Relaxed structures: IrNi3B2

Films of IrNi3B2 were cut with (001), (100) or (110) faces. Each has the bulk's composition, and bare surfaces. Indices refer to the conventional cell of the ordered crystal (C2/m). On the cubic axes of the simpler crystal in which Ni and Ir aren't told apart, (001) is of the type {311}, (100) is of the type {111} and (110) is of the type {531}. The in-plane lattice was held at the bulk's, and all atoms relaxed.

IrNi3B2 (C2/m), relaxed in PBEsol:
{"group": "C2/m", "cell": {"a": 11.576, "b": 3.505, "c": 6.033, "beta": 99.39}, "sites": [["B", "4i", 0.1204, 0.5, 0.3754], ["B", "4i", 0.1271, 0, 0.8769], ["Ir", "4i", 0.0688, 0.5, 0.7019], ["Ni", "4i", 0.0681, 0, 0.1775], ["Ni", "4i", 0.1912, 0, 0.544], ["Ni", "4i", 0.195, 0.5, 0.0836]]}

IrNi3B2 (C2/m), relaxed in r2SCAN+rVV10:
{"group": "C2/m", "cell": {"a": 11.61, "b": 3.502, "c": 6.031, "beta": 99.36}, "sites": [["B", "4i", 0.1204, 0.5, 0.3756], ["B", "4i", 0.1275, 0, 0.8768], ["Ir", "4i", 0.0686, 0.5, 0.702], ["Ni", "4i", 0.0684, 0, 0.1776], ["Ni", "4i", 0.1915, 0, 0.5448], ["Ni", "4i", 0.1949, 0.5, 0.0833]]}

The (001) surface of IrNi3B2 (C2/m), 12.0 Å film, relaxed in r2SCAN:
24
Lattice="3.5133 0 0 -1.7567 5.8172 0 0 0 24.005" pbc="T T F"
Ni 0 3.659 6.732
B 0 1.663 6.936
Ni 1.757 5.321 7.165
Ir 1.757 1.283 7.754
B 0 4.955 8.246
Ni 0 2.763 8.866
Ni 1.757 4.212 9.338
B 1.757 2.152 9.806
Ir 1.757 0.035 10.175
Ni 0 1.711 10.983
B 1.757 5.299 11.213
Ni 1.757 3.259 11.571
Ni 0 4.715 12.434
B 0 2.676 12.792
Ni 0 0.446 13.022
Ir 1.757 2.122 13.83
B 1.757 0.005 14.199
Ni 0 3.762 14.667
Ni 1.757 5.211 15.139
B 1.757 3.019 15.759
Ir 1.757 0.874 16.251
Ni 0 2.653 16.84
B 0 0.494 17.069
Ni 1.757 4.315 17.273

The (001) surface of IrNi3B2 (C2/m), 12.0 Å film, relaxed in PBEsol:
24
Lattice="3.5055 0 0 -1.7528 5.7887 0 0 0 24.005" pbc="T T F"
Ni 0 3.632 6.744
B 0 1.642 6.932
Ni 1.753 5.303 7.164
Ir 1.753 1.283 7.767
B 0 4.927 8.252
Ni 0 2.746 8.882
Ni 1.753 4.197 9.329
B 1.753 2.143 9.813
Ir 1.753 0.031 10.181
Ni 0 1.698 10.987
B 1.753 5.273 11.218
Ni 1.753 3.247 11.567
Ni 0 4.689 12.438
B 0 2.662 12.787
Ni 0 0.448 13.018
Ir 1.753 2.115 13.824
B 1.753 0.004 14.192
Ni 0 3.738 14.676
Ni 1.753 5.189 15.123
B 1.753 3.008 15.753
Ir 1.753 0.863 16.238
Ni 0 2.632 16.841
B 0 0.504 17.073
Ni 1.753 4.303 17.261

The (001) surface of IrNi3B2 (C2/m), 12.0 Å film, relaxed in r2SCAN+rVV10:
24
Lattice="3.5021 0 0 -1.751 5.8066 0 0 0 24.005" pbc="T T F"
Ni 0 3.639 6.736
B 0 1.644 6.928
Ni 1.751 5.299 7.169
Ir 1.751 1.272 7.759
B 0 4.933 8.253
Ni 0 2.751 8.87
Ni 1.751 4.2 9.343
B 1.751 2.144 9.809
Ir 1.751 0.031 10.178
Ni 0 1.705 10.984
B 1.751 5.286 11.219
Ni 1.751 3.252 11.571
Ni 0 4.708 12.434
B 0 2.674 12.786
Ni 0 0.448 13.021
Ir 1.751 2.122 13.827
B 1.751 0.009 14.196
Ni 0 3.76 14.662
Ni 1.751 5.209 15.135
B 1.751 3.027 15.752
Ir 1.751 0.881 16.246
Ni 0 2.661 16.836
B 0 0.509 17.077
Ni 1.751 4.321 17.269

The (100) surface of IrNi3B2 (C2/m), 11.3 Å film, relaxed in r2SCAN:
24
Lattice="3.5133 0 0 0 6.0406 0 0 0 22.7343" pbc="T T F"
Ir 1.757 4.011 6.427
Ni 0 0.986 6.5
B 1.757 2.03 7.131
B 0 4.992 7.075
Ni 1.757 0.059 7.839
Ni 0 2.941 7.876
Ni 1.757 2.083 9.21
Ni 0 4.954 9.157
B 1.757 0.003 9.893
B 0 3.012 9.978
Ir 0 0.935 10.602
Ni 1.757 4.114 10.566
Ir 0 3.134 12.133
Ni 1.757 5.996 12.168
B 0 1.057 12.757
B 1.757 4.066 12.841
Ni 1.757 1.986 13.525
Ni 0 5.156 13.578
Ni 0 1.128 14.858
Ni 1.757 4.01 14.895
B 1.757 2.039 15.603
B 0 5.117 15.66
Ni 0 3.083 16.234
Ir 1.757 0.059 16.307

The (100) surface of IrNi3B2 (C2/m), 11.3 Å film, relaxed in PBEsol:
24
Lattice="3.5055 0 0 0 6.0313 0 0 0 22.7343" pbc="T T F"
Ir 1.753 4.008 6.445
Ni 0 0.984 6.515
B 1.753 2.027 7.145
B 0 4.99 7.092
Ni 1.753 0.062 7.854
Ni 0 2.934 7.886
Ni 1.753 2.084 9.221
Ni 0 4.946 9.162
B 1.753 0.002 9.9
B 0 3.01 9.981
Ir 0 0.935 10.604
Ni 1.753 4.109 10.572
Ir 0 3.128 12.131
Ni 1.753 5.986 12.162
B 0 1.053 12.753
B 1.753 4.061 12.835
Ni 1.753 1.979 13.513
Ni 0 5.148 13.572
Ni 0 1.129 14.848
Ni 1.753 4.001 14.88
B 1.753 2.036 15.589
B 0 5.104 15.643
Ni 0 3.079 16.219
Ir 1.753 0.055 16.289

The (100) surface of IrNi3B2 (C2/m), 11.3 Å film, relaxed in r2SCAN+rVV10:
24
Lattice="3.5021 0 0 0 6.0293 0 0 0 22.7343" pbc="T T F"
Ir 1.751 4.005 6.432
Ni 0 0.989 6.502
B 1.751 2.027 7.135
B 0 4.989 7.081
Ni 1.751 0.06 7.844
Ni 0 2.937 7.881
Ni 1.751 2.081 9.213
Ni 0 4.945 9.159
B 1.751 0.001 9.893
B 0 3.009 9.979
Ir 0 0.934 10.603
Ni 1.751 4.107 10.567
Ir 0 3.128 12.131
Ni 1.751 5.984 12.167
B 0 1.053 12.756
B 1.751 4.06 12.841
Ni 1.751 1.981 13.521
Ni 0 5.145 13.575
Ni 0 1.124 14.853
Ni 1.751 4.001 14.89
B 1.751 2.035 15.599
B 0 5.101 15.654
Ni 0 3.073 16.232
Ir 1.751 0.056 16.303

The (110) surface of IrNi3B2 (C2/m), 10.1 Å film, relaxed in r2SCAN:
36
Lattice="6.0406 0.0247 0 -0.9618 6.0002 0 0 0 22.5948" pbc="T T F"
Ni 1.538 2.809 6.937
Ni 5.523 1.587 7.013
B 1.356 0.823 7.053
Ir 1.64 5.229 7.255
Ni 3.869 3.799 7.635
B 4.466 0.047 7.73
B -0.185 3.493 7.671
Ni 3.077 1.521 8.06
Ni -0.637 5.551 8.208
Ni 5.004 2.126 9.265
B 3.05 3.184 9.289
Ir 0.971 3.679 9.371
Ir 3.057 5.409 9.691
B 1.035 5.621 10.238
Ni 0.226 0.368 10.508
Ni 2.226 1.73 10.503
B 0.163 2.412 10.902
Ni 4.039 3.375 11.003
Ni 0.061 4.397 11.592
B 3.937 5.36 11.693
Ni 2.836 0.042 12.092
Ni 4.835 1.404 12.087
B 3.065 2.151 12.356
Ir 1.043 2.363 12.904
Ir 3.129 4.093 13.224
B 1.05 4.588 13.306
Ni -0.904 5.646 13.33
Ni 4.737 2.221 14.386
Ni 1.985 0.251 14.535
B 0.595 1.725 14.864
B 4.285 4.279 14.924
Ni 0.232 3.973 14.96
Ir 2.46 2.543 15.34
B 3.706 0.949 15.542
Ni 5.579 0.21 15.581
Ni 2.562 4.963 15.657

The (110) surface of IrNi3B2 (C2/m), 10.1 Å film, relaxed in PBEsol:
36
Lattice="6.0313 0.0218 0 -0.963 5.9711 0 0 0 22.5948" pbc="T T F"
B 1.352 0.692 6.992
Ni 5.51 1.468 6.983
Ni 1.569 2.642 7.08
Ir 1.692 5.096 7.165
Ni 3.838 3.654 7.645
B -0.208 3.351 7.667
B 3.479 5.979 7.771
Ni -0.612 5.427 8.172
Ni 2.786 1.212 8.474
Ni 4.91 2.066 9.211
B 2.994 3.067 9.323
Ir 0.912 3.633 9.375
Ir 3.091 5.226 9.673
B 1.048 5.687 10.059
Ni 0.194 0.406 10.428
Ni 2.113 1.8 10.692
B 0.056 2.433 10.932
Ni 4.06 3.274 11.045
Ni 0.03 4.458 11.549
B 4.034 5.299 11.663
Ni 1.978 5.932 11.903
Ni 4.86 1.355 12.167
B 3.043 2.045 12.535
Ir 1 2.506 12.922
Ir 3.178 4.099 13.22
B 1.096 4.665 13.272
Ni -0.82 5.666 13.384
Ni 2.267 0.549 14.121
Ni 4.702 2.306 14.423
B 0.611 1.753 14.824
B 4.299 4.382 14.928
Ni 0.252 4.078 14.95
Ir 2.398 2.636 15.43
Ni 2.521 5.09 15.515
Ni 5.575 0.314 15.611
B 3.701 1.069 15.603

The (110) surface of IrNi3B2 (C2/m), 10.1 Å film, relaxed in r2SCAN+rVV10:
36
Lattice="6.0293 0.0208 0 -0.9638 5.9879 0 0 0 22.5948" pbc="T T F"
Ni 1.538 2.801 6.945
Ni 5.508 1.582 7.019
B 1.35 0.819 7.06
Ir 1.635 5.214 7.263
Ni 3.86 3.788 7.641
B 4.462 0.045 7.738
B -0.185 3.489 7.673
Ni 3.064 1.51 8.077
Ni -0.635 5.542 8.227
Ni 4.992 2.113 9.269
B 3.045 3.177 9.295
Ir 0.967 3.669 9.375
Ir 3.051 5.396 9.697
B 1.028 5.613 10.232
Ni 0.227 0.371 10.511
Ni 2.221 1.728 10.509
B 0.157 2.408 10.903
Ni 4.032 3.364 11.006
Ni 0.055 4.389 11.589
B 3.931 5.345 11.692
Ni 2.83 0.037 12.086
Ni 4.824 1.394 12.083
B 3.06 2.14 12.363
Ir 1.037 2.357 12.898
Ir 3.12 4.084 13.22
B 1.042 4.576 13.3
Ni -0.904 5.64 13.326
Ni 4.723 2.211 14.368
Ni 1.987 0.255 14.518
B 0.589 1.72 14.857
B 4.273 4.264 14.921
Ni 0.227 3.965 14.954
Ir 2.453 2.539 15.332
B 3.702 0.946 15.535
Ni 5.572 0.204 15.576
Ni 2.549 4.952 15.65
